LaSc2InN (P4/mmm)

This crystal was derived from YSc2InN (P4/mmm) by replacing Y by La.

The geometry is from r2SCAN (our DFT code, 500 eV cutoff) under symmetry constraints. Values from PBEsol (our DFT code) follow a separate relaxation.

Computing times, on virtual CPUs of a shared AMD EPYC server
Method | k-points | One run
r2SCAN (our DFT code) | 9×9×8 | 34 s on 1 CPU
PBEsol (our DFT code) | 9×9×8 | 24 s on 1 CPU
r2SCAN+D3(BJ)-ATM (our DFT code) | 9×9×8 | 23 s on 1 CPU
One run is the wall time to compute the 5-atom cell from scratch, at fixed geometry with those k-points, plus any analysis of its bands, orbitals and charges, which differs between methods.

The plasma energy is the unscreened one, from the bands' slopes on the Fermi surface, which was sampled on a fine grid of its own, and not on the k-mesh. It is not the plasmon's energy, which is shifted by transitions between bands. Among metals that have been measured, Drude fits to optical data mostly come within 10% of such values for simple and noble metals. They are up to about 40% lower for transition metals and their compounds, and lower still for strongly correlated ones. The mean over directions is a root mean square. The resistivity is only the part that phonons cause in a perfect, ordered crystal, by the Boltzmann equation with harmonic phonons and no thermal expansion. In tests, half of 74 compounds measured 1.1 to 2 times r2SCAN's value, or 1.2 to 2.1 times PBEsol's, in part from their defects. A quarter measured more, carbides often several times as much, and a few about a third less than was computed. The mean over directions is the inverse of the mean conductivity, and is near a polycrystal's value.

Formation energy (eV/atom): r2SCAN gives −1.043, PBEsol gives −0.976
Volume per atom (Å³): r2SCAN gives 21.18, PBEsol gives 20.49
Resistivity from phonons at 300 K (mean over directions), in μΩ cm: r2SCAN gives 41.2, PBEsol gives 37.0
Drude plasma energy (mean over directions), in eV: r2SCAN gives 2.78, PBEsol gives 2.86

It has no band gap in r2SCAN, and the states at the Fermi level are mainly Sc d. WC in the program GPAW has no result, as it didn't converge within the allowed steps.

At 0 K, r2SCAN finds no imaginary vibration in a supercell of 135 atoms.

The crystal is tetragonal (P4/mmm). Its primitive cell in extended XYZ format, in Å:
5
Lattice="4.5954 0 0 0 4.5954 0 0 0 5.0148" pbc="T T T"
N 0 0 2.507
Sc 0 2.298 2.507
Sc 2.298 0 2.507
La 0 0 0
In 2.298 2.298 0